Trigonal WHfS2Se2 from first principles

WHfS2Se2 was derived from WSnS2Se2 (R3m; itself made from WS2 by substitution) by replacing Sn by Hf.

Structure relaxed by r2SCAN+rVV10 in our DFT code. Also run on that structure: RPA@r2SCAN (VASP). Relaxed separately: rVV10 (our DFT code).

Computing times, on virtual CPUs of a shared AMD EPYC server
Method | k-points | One run
r2SCAN+rVV10 (our DFT code) | 12×12×12 | 3.2 min on 1 CPU
rVV10 (our DFT code) | 12×12×12 | 2.1 min on 1 CPU
r2SCAN (our DFT code) | 12×12×12 | 2.5 min on 1 CPU
SCAN+rVV10 (VASP) | 12×12×12 | not given
HSE06 (our DFT code) | 11×11×11 | 60 s on 16 CPUs
RPA@r2SCAN (VASP) | n/a | not given
One run is the wall time to compute the 6-atom cell from scratch, at fixed geometry with those k-points, plus any analysis of its bands, orbitals and charges, which differs between methods. The RPA's time for a cell covers about twenty starts of its program, on the primitive cell and several k-meshes, which count as one run.

The formation energy's elemental references include the S8 molecule. The RPA's numerical error is about 5 meV per atom in a crystal with a clear gap and 15 in one without, or at times three times that, so it doesn't resolve smaller differences.

data_WHfS2Se2
_symmetry_space_group_name_H-M 'R3m'
_symmetry_Int_Tables_number 160
_cell_length_a 3.409
_cell_length_b 3.409
_cell_length_c 37.942
_cell_angle_alpha 90
_cell_angle_beta 90
_cell_angle_gamma 120
loop_
_atom_site_label
_atom_site_fract_x
_atom_site_fract_y
_atom_site_fract_z
S1 0 0 0.7113
S2 0 0 0.1252
Se1 0 0 0.624
Se2 0 0 0.2072
Hf1 0 0 0.0038
W1 0 0 0.4972

Hf has 3 S at 2.51 and 3 Se at 2.64 Å; W has 3 S at 2.45 and 3 Se at 2.56 Å.

Formation energy (eV/atom): r2SCAN+rVV10 gives −1.062, rVV10 gives −0.912, RPA@r2SCAN gives −1.035
Volume per atom (Å³): r2SCAN+rVV10 gives 21.22, rVV10 gives 21.76
Bulk modulus (GPa): rVV10 gives 48
Shear modulus (GPa): rVV10 gives 25
Highest TO phonon at Γ (cm⁻¹): r2SCAN+rVV10 gives 394, rVV10 gives 370

It has no band gap in r2SCAN+rVV10. It has none in HSE06 either. Local-orbital LDA in the program SIESTA disagrees on the volume per atom, giving 19.55 Å³.

At 0 K, r2SCAN+rVV10 finds no imaginary vibration at the zone centre.